Relaxed structures: NbC

The outermost plane of Nb on both faces of a (0001) film of NbC was replaced by Al, In or Ta. The film has 8 atoms in its cell. They relaxed, at the in-plane lattice that an earlier step gave it.

A (0001) film of NbC, about 9 Å thick, relaxed in PBE (GPAW):
8
Lattice="3.712 0 0 -1.856 3.2147 0 0 0 19.6705" pbc="T T F"
C 1.856 1.072 6.483
Nb 0 2.143 6.649
C 0 2.143 8.702
Nb 1.856 1.072 8.779
Nb 0 2.143 10.892
C 1.856 1.072 10.969
Nb 1.856 1.072 13.021
C 0 2.143 13.188

A (0001) film of NbC, about 9 Å thick, with Al for the outermost Nb, relaxed in PBE (GPAW):
8
Lattice="3.712 0 0 -1.856 3.2147 0 0 0 19.7189" pbc="T T F"
C 1.856 1.072 6.532
Al 0 2.143 6.56
Nb 1.856 1.072 8.638
C 0 2.143 8.767
C 1.856 1.072 10.952
Nb 0 2.143 11.081
Al 1.856 1.072 13.159
C 0 2.143 13.187

A (0001) film of NbC, about 9 Å thick, with In for the outermost Nb, relaxed in PBE (GPAW):
8
Lattice="3.712 0 0 -1.856 3.2147 0 0 0 19.7189" pbc="T T F"
In 0 2.143 6.135
C 1.856 1.072 6.483
Nb 1.856 1.072 8.635
C 0 2.143 8.797
C 1.856 1.072 10.921
Nb 0 2.143 11.084
C 0 2.143 13.236
In 1.856 1.072 13.584

A (0001) film of NbC, about 9 Å thick, with Ta for the outermost Nb, relaxed in PBE (GPAW):
8
Lattice="3.712 0 0 -1.856 3.2147 0 0 0 19.7189" pbc="T T F"
C 1.856 1.072 6.465
Ta 0 2.143 6.671
C 0 2.143 8.723
Nb 1.856 1.072 8.814
Nb 0 2.143 10.904
C 1.856 1.072 10.996
Ta 1.856 1.072 13.048
C 0 2.143 13.254
